Hf4IrZn3 (Pmmm)

The starting structure is a calculated one from the Alexandria database (agm005991060).

Method
Our DFT code relaxed the cell in PBEsol, with our DFT code's soft PAW datasets, plane waves to 420 eV, Gaussian smearing of 0.1 eV. A copy was also relaxed with the hybrid HSE06 (our DFT code), the machine-learned potential PET-MAD-S 1.6 and r2SCAN (our DFT code).

Computing times, on virtual CPUs of a shared AMD EPYC server
Method | k-points | One run
PBEsol (our DFT code) | 11×8×4 | 69 s on 1 CPU
OFR2 (VASP) | 11×8×4 | not given
r2SCAN (our DFT code) | 11×8×4 | 70 s on 1 CPU
HISS (our DFT code) | 9×7×3 | 1.7 min on 6 CPUs
HSE06 (our DFT code) | 9×7×3 | 96 s on 6 CPUs
PET-MAD-S 1.6 | n/a | under 1 s on 1 CPU
One run is the wall time to compute the 8-atom cell from scratch, at fixed geometry with those k-points, plus any analysis of its bands, orbitals and charges, which differs between methods.

HSE06 tends to make a metal's bands too wide and its moments too large, so a GGA is often nearer to measurement. The density of states is a broadened average over interpolated bands, and can be 20% or more from the value at the Fermi level itself.

Structure
The crystal is orthorhombic, Pmmm (No. 47), with a = 3.385 Å, b = 4.532 Å, c = 8.992 Å. Its sites are Zn 1h (1/2, 1/2, 1/2), 2s (1/2, 0, 0.254); Hf 1a (0, 0, 0), 1c (0, 0, 1/2), 2r (0, 1/2, 0.245); Ir 1f (1/2, 1/2, 0).

Stability
At 0 K, PBEsol finds no imaginary vibration at the zone centre, though PET-MAD-S 1.6 finds a vibration that is very soft or unstable.

Properties
Property | PBEsol | HSE06 | PET-MAD-S 1.6 | r2SCAN
Formation energy (eV/atom) | −0.391 | −0.400 | −0.375 | −0.425
Volume per atom (Å³) | 17.24 | 17.84 | 17.52 | 17.58
Bulk modulus (GPa) | 143 | 136 | 129 | 142
Density of states at E_F (states/eV per atom) | 0.52 | 0.42 | n/a | 0.47
Shear modulus (GPa) | 40 | 55 | 23 | 48
Debye temperature from elasticity (K) | 226 | 264 | 171 | 247
Highest phonon at Γ (cm⁻¹) | 209 | 211 | 198 | 210

It has no band gap in PBEsol. It has none in HISS or HSE06 either.